Monoclinic Ag2MnSiS3Se from first principles

Ag2MnSiS3Se was derived from Ag2CdSiS3Se (Cm) by replacing Cd by Mn.

HSE06: hybrid DFT (our DFT code), gave the structure
r2SCAN: meta-GGA DFT (our DFT code), relaxed for itself
PBEsol+SOC: plane-wave DFT (VASP), at the HSE06 geometry

Computing times, on virtual CPUs of a shared AMD EPYC server
Method | k-points | One run
HSE06 (our DFT code) | 3×3×3 | 1.9 min on 2 CPUs
r2SCAN (our DFT code) | 5×5×5 | 2 min on 2 CPUs
PBEsol+SOC (VASP) | 5×5×5 | not given
LAK (VASP) | 5×5×5 | not given
DSH (our DFT code) | 3×3×3 | 2.1 min on 2 CPUs
One run is the wall time to compute the 8-atom cell from scratch, at fixed geometry with those k-points, plus any analysis of its bands, orbitals and charges, which differs between methods. One run of DSH (our DFT code) leaves out the run for its permittivity. Semilocal runs correct the energies, forces and stresses of HSE06 (our DFT code) for a coarse k-mesh, and a single run's time leaves them out.

The formation energy's elemental references include antiferromagnetic fcc Mn and the S8 molecule. The HSE06 k-mesh is coarse, which can put its gap about 0.05 eV off. Bulk Ag2MnSiS3Se was computed with parallel spins. At its relaxed geometry under PBEsol, the lower of two antiparallel starts ends within 15 meV per magnetic atom, so the true order is left open.

The crystal is monoclinic (Cm). Its primitive cell in POSCAR format:
Ag2MnSiS3Se
1.0
3.9407 -3.883 0.0015
3.9407 3.883 0.0015
-3.9167 0 5.8988
Si S Se Ag Mn
1 3 1 2 1
Direct
0.0138 0.0138 0.5146
0.1308 0.1308 0.3052
0.3391 0.8922 0.7275
0.8922 0.3391 0.7275
0.6671 0.6671 0.2843
0.7668 0.2339 0.0005
0.2339 0.7668 0.0005
0.5055 0.5055 0.5184

Property | HSE06 | r2SCAN | PBEsol+SOC
Band gap (eV) | 2.12 | 1.41 | 0.78
Formation energy (eV/atom) | −0.630 | −0.605 | n/a
Spin moment per atom (μB) | 0.62 | 0.62 | 0.62
Volume per atom (Å³) | 22.57 | 22.17 | n/a
Harmonic-mean electron mass (m_e) | n/a | 0.672 | n/a

LDA in the program VASP disagrees on the formation energy, giving −0.338 eV/atom. PBEsol in our DFT code disagrees on the formation energy, giving −0.369 eV/atom.

At 0 K, HSE06 finds no imaginary vibration at the zone centre.